Relaxed structures: BaZnCO3F2

Biaxial strain was applied to BaZnCO3F2 in the (10-10) plane. Positive strain is tensile. The atoms and the rest of the lattice relaxed, so that the only stress is the imposed one.

BaZnCO3F2 (P63/m), relaxed in PBEsol (Quantum ESPRESSO):
{"group": "P6_3/m", "cell": {"a": 4.837, "c": 9.773}, "sites": [["Ba", "2b", 0, 0, 0], ["C", "2d", "1/3", "2/3", 0.75], ["F", "4f", "1/3", "2/3", 0.0438], ["O", "6h", 0.1023, 0.3753, 0.75], ["Zn", "2c", "1/3", "2/3", 0.25]]}

BaZnCO3F2 (P63/m), -3% biaxial strain in the (10-10) plane, relaxed in PBEsol (Quantum ESPRESSO):
{"group": "P2_1/m", "cell": {"a": 4.692, "b": 9.48, "c": 4.893, "beta": 118.46}, "sites": [["Ba", "2a", 0, 0, 0], ["C", "2e", 0.3436, 0.25, 0.6739], ["F", "4f", 0.3387, 0.5395, 0.6741], ["O", "2e", 0.1171, 0.25, 0.3889], ["O", "2e", 0.2767, 0.25, 0.8997], ["O", "2e", 0.3584, 0.75, 0.2679], ["Zn", "2e", 0.3359, 0.75, 0.6684]]}

BaZnCO3F2 (P63/m), -1.5% biaxial strain in the (10-10) plane, relaxed in PBEsol (Quantum ESPRESSO):
{"group": "P2_1/m", "cell": {"a": 4.764, "b": 9.626, "c": 4.862, "beta": 119.28}, "sites": [["Ba", "2a", 0, 0, 0], ["C", "2e", 0.3385, 0.25, 0.6705], ["F", "4f", 0.336, 0.5416, 0.6702], ["O", "2e", 0.1097, 0.25, 0.382], ["O", "2e", 0.2746, 0.25, 0.8988], ["O", "2e", 0.3666, 0.75, 0.2698], ["Zn", "2e", 0.3344, 0.75, 0.6674]]}

BaZnCO3F2 (P63/m), +1.5% biaxial strain in the (10-10) plane, relaxed in PBEsol (Quantum ESPRESSO):
{"group": "P2_1/m", "cell": {"a": 4.814, "b": 9.92, "c": 4.817, "beta": 118.71}, "sites": [["Ba", "2a", 0, 0, 0], ["C", "2e", 0.3345, 0.75, 0.6722], ["F", "4f", 0.3328, 0.046, 0.6694], ["O", "2e", 0.1071, 0.75, 0.3847], ["O", "2e", 0.2739, 0.75, 0.9053], ["O", "2e", 0.3749, 0.25, 0.2715], ["Zn", "2e", 0.3339, 0.25, 0.6673]]}

BaZnCO3F2 (P63/m), +3% biaxial strain in the (10-10) plane, relaxed in PBEsol (Quantum ESPRESSO):
{"group": "P2_1/m", "cell": {"a": 4.791, "b": 10.066, "c": 4.806, "beta": 117.45}, "sites": [["Ba", "2a", 0, 0, 0], ["C", "2e", 0.3356, 0.75, 0.6782], ["F", "4f", 0.3329, 0.0482, 0.6726], ["O", "2e", 0.1114, 0.75, 0.3948], ["O", "2e", 0.2747, 0.75, 0.913], ["O", "2e", 0.3746, 0.25, 0.2699], ["Zn", "2e", 0.3347, 0.25, 0.6674]]}

BaZnCO3F2 (P63/m), +3% biaxial strain in the (10-10) plane, other dimensions held, relaxed in PBEsol (Quantum ESPRESSO):
{"group": "P2_1/m", "cell": {"a": 4.874, "b": 10.066, "c": 4.874, "beta": 118.52}, "sites": [["Ba", "2a", 0, 0, 0], ["C", "2e", 0.3272, 0.75, 0.6656], ["F", "4f", 0.3292, 0.0488, 0.668], ["O", "2e", 0.0934, 0.75, 0.7215], ["O", "2e", 0.2764, 0.75, 0.3798], ["O", "2e", 0.3903, 0.25, 0.1071], ["Zn", "2e", 0.3327, 0.25, 0.666]]}
